Crystal record: NiFe2Cr2O8 (Cmce)

The starting structure is that of Ni3As2O8 (Cmce), with As replaced by Cr, and the Ni on one of its sites replaced by Fe.

VASP relaxed the atoms and the lattice in PBE+U, with PBE PAW potentials (O, Cr_pv, Fe_pv, Ni_pv), a 520 eV cutoff, Gaussian smearing of 0.05 eV, U = 3.7 eV on Cr d, U = 5.3 eV on Fe d, U = 6.2 eV on Ni d and 4×4×3 k-points along the computed cell's own vectors. r2SCAN was run once at that geometry, with no U, from the same starting spins. Its potential for Cr has the 3p shell in the core. The spins are collinear and spin–orbit coupling is left out, so no moment has an orbital part. An atom's moment is the part within a sphere round it, so the atoms' moments needn't add up to the cell's. In a test, such moments on V to Ni lay typically 0.2 to 0.4 μB from measured ordered moments. In a test, a search of spin orders like the one below ended with antiparallel spins for three in four known antiferromagnets, and with parallel ones for seven in eight ferromagnets.

Computing times, on virtual CPUs of a shared Intel Xeon server
Method | k-points | Work | Runs | Total CPU time
PBE+U (VASP) | 4×4×3 | 1 cell of 26 atoms, relaxed | 37 | 61 h
r2SCAN (VASP) | 4×4×3 | 1 cell of 26 atoms, fixed geometry | 1 | 84 min
A total includes any relaxation, mostly from another method's geometry, and further runs for band edges, spin states, other properties or references, whose cells and meshes can differ.

The PBE+U formation energy is against the pure elements, each relaxed by the same method but with no U on Cr, Fe or Ni. It includes the fitted corrections of Wang et al. (2021) that the Materials Project uses: −0.687 eV for each O, −1.999 eV for each Cr, −2.256 eV for each Fe and −2.541 eV for each Ni. In a test on known compounds, such values lay typically 0.05 eV per atom from measured enthalpies, and over 0.18 in one case of ten. It doesn't show whether the crystal is stable against other compounds.

The crystal is orthorhombic (Cmce). Its 26-atom cell in POSCAR format:
NiFe2Cr2O8
1.0
3.0182 -5.8026 0
3.0182 5.8026 0
0 0 8.3169
O Cr Fe Ni
16 4 4 2
Direct
0.7549 0.2451 0.7674
0.2451 0.7549 0.2326
0.7451 0.2549 0.2674
0.2549 0.7451 0.7326
0.9943 0.0057 0.753
0.0057 0.9943 0.247
0.5057 0.4943 0.253
0.4943 0.5057 0.747
0.6201 0.8562 0.9917
0.8562 0.6201 0.0083
0.8799 0.6438 0.4917
0.6438 0.8799 0.5083
0.3799 0.1438 0.0083
0.1438 0.3799 0.9917
0.1201 0.3562 0.5083
0.3562 0.1201 0.4917
0.6243 0.3757 0.8846
0.3757 0.6243 0.1154
0.8757 0.1243 0.3846
0.1243 0.8757 0.6154
0.3816 0.1184 0.25
0.1184 0.3816 0.75
0.6184 0.8816 0.75
0.8816 0.6184 0.25
0.5 0.5 0.5
0 0 0

Spin moments in μB, in the same order of atoms:
PBE+U: 0.16 0.16 0.16 0.16 0.17 0.17 0.17 0.17 0.12 0.12 0.12 0.12 0.12 0.12 0.12 0.12 −1.79 −1.79 −1.79 −1.79 4.26 4.26 4.26 4.26 1.76 1.76
r2SCAN: 0.19 0.19 0.19 0.19 0.20 0.20 0.20 0.20 0.14 0.14 0.14 0.14 0.14 0.14 0.14 0.14 −1.60 −1.60 −1.60 −1.60 4.03 4.03 4.03 4.03 1.64 1.64

Property | Method and value
Net spin moment of the 26-atom cell | PBE+U gives 16.00 μB, r2SCAN gives 16.01 μB
Formation energy | PBE+U gives −1.685 eV/atom
Volume | PBE+U gives 11.20 Å³ per atom

In PBE+U the state given has antiparallel spins that don't cancel, and a gap at the computed k-points. Its spins started with sizes of 4 μB on Cr, 5 μB on Fe and 1 μB on Ni. The crystal was first relaxed from a start with parallel spins, and two other patterns of signs were then tried at that geometry. The lower lay 55 meV per atom of Cr, Fe or Ni below the first state, so it was relaxed in its turn and is the one given. The first had antiparallel spins that don't cancel, with a net moment of 24.00 μB for this cell. An order that wasn't tried may lie lower. The relaxation kept the symmetry of the atoms and their starting spins. Any distortions of under 0.02 Å were then averaged out.